Tetragonal NaAgTa2N4 from first principles

This crystal was built from NaTaN2 (I-42d) by replacing 50% of the Na by Ag in an ordered pattern.

Method
VASP relaxed the cell in PBEsol, with PBE PAW potentials (N, Na_pv, Ag, Ta_pv), a 520 eV cutoff, Gaussian smearing of 0.02 eV. That geometry also served for the hybrid HSE06 (Quantum ESPRESSO) and r2SCAN (Quantum ESPRESSO). A copy was also relaxed with the machine-learned potential PET-OMAD-S.

Computing times, on virtual CPUs of a shared Intel Xeon server
Method | k-points | One run
PBEsol (VASP) | 6×6×6 | not given
r2SCAN (Quantum ESPRESSO) | 6×6×6 | 13 min on 12 CPUs
HSE06 (Quantum ESPRESSO) | 3×3×3 | 7.8 min on 16 CPUs
HSE12s (VASP) | 3×3×3 | not given
PET-OMAD-S | n/a | under 1 s on 1 CPU
One run is the wall time to compute the 8-atom cell from scratch, at fixed geometry with those k-points, plus any analysis of its bands, orbitals and charges, which differs between methods. Semilocal runs correct the energies, forces and stresses of HSE12s (VASP) for a coarse k-mesh, and a single run's time leaves them out.

Structure
{"space_group": "I-4 (No. 82)", "abc_angstrom": [5.102, 5.102, 9.109], "angles": [90, 90, 90], "sites": [["N", "8g", 0.2467, 0.1801, 0.3727], ["Ag", "2c", 0, 0.5, 0.25], ["Na", "2a", 0, 0, 0], ["Ta", "2d", 0.5, 0, 0.25], ["Ta", "2b", 0, 0, 0.5]]}

Na has 4 N at 2.38 Å; Ta has 4 N at 1.94 Å; Ag has 4 N at 2.35 Å.

Properties
Band gap (eV): PBEsol gives 1.57, HSE06 gives 2.45, r2SCAN gives 1.82
Formation energy (eV/atom): PBEsol gives −0.704, PET-OMAD-S gives −0.708
Volume per atom (Å³): PBEsol gives 14.82, PET-OMAD-S gives 14.75
Mean static permittivity: PBEsol gives 12.0
Bulk modulus (GPa): PBEsol gives 98, PET-OMAD-S gives 98
Harmonic-mean electron mass (m_e): PBEsol gives 0.669, r2SCAN gives 0.633

In PBEsol the gap is indirect; the valence edge is mainly N p and Ag d; the conduction edge is mainly Ta d.

Stability
At 0 K, PBEsol finds no imaginary vibration at the zone centre.